Relaxed structures: InGaS2

Sheets with different numbers of (0001) layers were taken from layered InGaS2, stacked as in the bulk. Each sheet stands free in vacuum, and its atoms and in-plane lattice relaxed.

InGaS2 (P3m1), relaxed in PBE+D3(BJ) (VASP):
{"group": "P3m1", "cell": {"a": 3.725, "c": 15.769}, "sites": [["Ga", "1a", 0, 0, 0.59], ["Ga", "1b", "1/3", "2/3", 0.91], ["In", "1a", 0, 0, 0.4235], ["In", "1b", "1/3", "2/3", 0.0765], ["S", "1b", "1/3", "2/3", 0.3429], ["S", "1b", "1/3", "2/3", 0.6554], ["S", "1c", "2/3", "1/3", 0.1571], ["S", "1c", "2/3", "1/3", 0.8446]]}

A sheet of InGaS2 (P3m1), 1 layer, relaxed in PBE+D3(BJ) (VASP):
4
Lattice="3.7207 0 0 -1.8603 3.2222 0 0 0 17.9276" pbc="T T F"
S 0 2.148 6.489
In 0 0 7.769
Ga 0 0 10.397
S 0 2.148 11.439

A sheet of InGaS2 (P3m1), 2 layers, relaxed in PBE+D3(BJ) (VASP):
8
Lattice="3.7226 0 0 -1.8613 3.2239 0 0 0 25.84" pbc="T T F"
S 0 2.149 6.479
In 0 0 7.758
Ga 0 0 10.385
S 0 2.149 11.419
S 1.861 1.075 14.42
Ga 0 2.149 15.454
In 0 2.149 18.081
S 1.861 1.075 19.36

A sheet of InGaS2 (P3m1), 3 layers, relaxed in PBE+D3(BJ) (VASP):
12
Lattice="3.7241 0 0 -1.862 3.2251 0 0 0 33.6985" pbc="T T F"
S 0 2.15 6.486
In 0 0 7.764
Ga 0 0 10.391
S 0 2.15 11.424
S 1.862 1.075 14.412
Ga 0 2.15 15.444
In 0 2.15 18.069
S 1.862 1.075 19.341
S 0 2.15 22.274
In 0 0 23.546
Ga 0 0 26.173
S 0 2.15 27.212
